Relaxed structures: NbSSe

Sheets with different numbers of (0001) layers were taken from layered NbSSe, stacked as in the bulk. Indices refer to the conventional cell of the ordered crystal (P-3m1). Each sheet stands free in vacuum, and its atoms and in-plane lattice relaxed.

A sheet of NbSSe (P-3m1), 1 layer, relaxed in PBE+D3(BJ) (VASP):
3
Lattice="3.3735 0 0 -1.6867 2.9215 0 0 0 16.2333" pbc="T T F"
Se 1.687 0.974 6.496
Nb 0 1.948 8.232
S 1.687 0.974 9.74

A sheet of NbSSe (P-3m1), 2 layers, relaxed in PBE+D3(BJ) (VASP):
6
Lattice="3.3713 0 0 -1.6857 2.9196 0 0 0 22.2239" pbc="T T F"
Se 1.686 0.973 6.482
Nb 0 1.946 8.223
S 1.686 0.973 9.719
S 0 1.946 12.505
Nb 1.686 0.973 14
Se 0 1.946 15.742

A sheet of NbSSe (P-3m1), 3 layers, relaxed in PBE+D3(BJ) (VASP):
9
Lattice="3.3682 0 0 -1.6841 2.917 0 0 0 28.4301" pbc="T T F"
Se 1.684 0.972 6.467
Nb 0 1.945 8.211
S 1.684 0.972 9.707
S 0 1.945 12.484
Nb 1.684 0.972 13.984
Se 0 1.945 15.719
Se 1.684 0.972 18.727
Nb 0 1.945 20.458
S 1.684 0.972 21.972
